Crystal record: Cs4CrO4 (C2/c)

The starting structure is that of K4MnO4 (P-1), with Mn replaced by Cr, and K replaced by Cs.

VASP relaxed the atoms and the lattice in PBE+U, with PBE PAW potentials (O, Cr_pv, Cs_sv), a 520 eV cutoff, Gaussian smearing of 0.05 eV, U = 3.7 eV on Cr d and 4×4×3 k-points along the computed cell's own vectors. r2SCAN was run once at that geometry, with no U, from the same starting spins. Its potential for Cr has the 3p shell in the core. The spins are collinear and spin–orbit coupling is left out, so no moment has an orbital part. An atom's moment is the part within a sphere round it, so the atoms' moments needn't add up to the cell's. In a test, such moments on V to Ni lay typically 0.2 to 0.4 μB from measured ordered moments. In a test, a search of spin orders like the one below ended with antiparallel spins for three in four known antiferromagnets, and with parallel ones for seven in eight ferromagnets.

Computing times, on virtual CPUs of a shared Intel Xeon server
Method | k-points | Work | Runs | Total CPU time
PBE+U (VASP) | 4×4×3 | 1 cell of 18 atoms, relaxed | 6 | 2.3 h
r2SCAN (VASP) | 4×4×3 | 1 cell of 18 atoms, fixed geometry | 1 | 65 min
A total includes any relaxation, mostly from another method's geometry, and further runs for band edges, spin states, other properties or references, whose cells and meshes can differ.

The atoms moved far, or the cell changed much in shape, as it relaxed. So its bonds may not be those of the starting structure. The PBE+U formation energy is against the pure elements, each relaxed by the same method but with no U on Cr. It includes the fitted corrections of Wang et al. (2021) that the Materials Project uses: −0.687 eV for each O and −1.999 eV for each Cr. In a test on known compounds, such values lay typically 0.05 eV per atom from measured enthalpies, and over 0.18 in one case of ten. It doesn't show whether the crystal is stable against other compounds.

The crystal is monoclinic (C2/c). Its 18-atom cell in POSCAR format:
Cs4CrO4
1.0
7.3097 0.3956 -0.3212
3.2834 6.8245 -0.4524
3.0974 0.5852 9.3462
O Cr Cs
8 2 8
Direct
0.7271 0.936 0.6203
0.2729 0.064 0.3797
0.85 0.384 0.3329
0.15 0.616 0.6671
0.7339 0.616 0.8329
0.2661 0.384 0.1671
0.8369 0.936 0.8797
0.1631 0.064 0.1203
0.8675 0.765 0.75
0.1325 0.235 0.25
0.9317 0.2138 0.6347
0.0683 0.7862 0.3653
0.3545 0.2138 0.8653
0.6455 0.7862 0.1347
0.2515 0.7245 0.9515
0.7485 0.2755 0.0485
0.524 0.7245 0.5485
0.476 0.2755 0.4515

Spin moments in μB, in the same order of atoms:
PBE+U: −0.01 −0.01 −0.02 −0.02 −0.02 −0.02 −0.01 −0.01 1.98 1.98 0.00 0.00 0.00 0.00 0.00 0.00 0.00 0.00
r2SCAN: 0.01 0.01 0.00 0.00 0.00 0.00 0.01 0.01 1.85 1.85 0.00 0.00 0.00 0.00 0.00 0.00 0.00 0.00

Property | Method and value
Net spin moment of the 18-atom cell | PBE+U gives 4.00 μB, r2SCAN gives 4.00 μB
Formation energy | PBE+U gives −1.790 eV/atom
Volume | PBE+U gives 25.65 Å³ per atom

In PBE+U the state given has parallel spins, and a gap at the computed k-points. Its spins started with sizes of 4 μB on Cr. The crystal was first relaxed from a start with parallel spins, and one other pattern of signs was then tried at that geometry. The first state is the one given. The other had antiparallel spins that cancel, and lay within 1 meV per atom of Cr of it, above or below. So small a difference leaves the true order open. The relaxation kept the symmetry of the atoms and their starting spins. Any distortions of under 0.02 Å were then averaged out. The crystal started in the space group P-1 and ended in C2/c.